Relaxed structures: HfSeTe

Sheets with different numbers of (0001) layers were taken from layered HfSeTe, stacked as in the bulk. Each sheet stands free in vacuum, and its atoms and in-plane lattice relaxed.

HfSeTe (P3m1), relaxed in PBE+D3(BJ):
{"group": "P3m1", "cell": {"a": 3.798, "c": 6.381}, "sites": [["Hf", "1c", "2/3", "1/3", 0.0188], ["Se", "1a", 0, 0, 0.2555], ["Te", "1b", "1/3", "2/3", 0.7257]]}

A sheet of HfSeTe (P3m1), 5 layers, relaxed in PBE+D3(BJ):
15
Lattice="3.8026 0 0 -1.9013 3.2931 0 0 0 41.905" pbc="T T F"
Te 0 0 6.486
Hf 0 2.195 8.363
Se 1.901 1.098 9.867
Te 0 0 12.883
Hf 0 2.195 14.752
Se 1.901 1.098 16.259
Te 0 0 19.265
Hf 0 2.195 21.133
Se 1.901 1.098 22.641
Te 0 0 25.646
Hf 0 2.195 27.515
Se 1.901 1.098 29.023
Te 0 0 32.036
Hf 0 2.195 33.907
Se 1.901 1.098 35.414
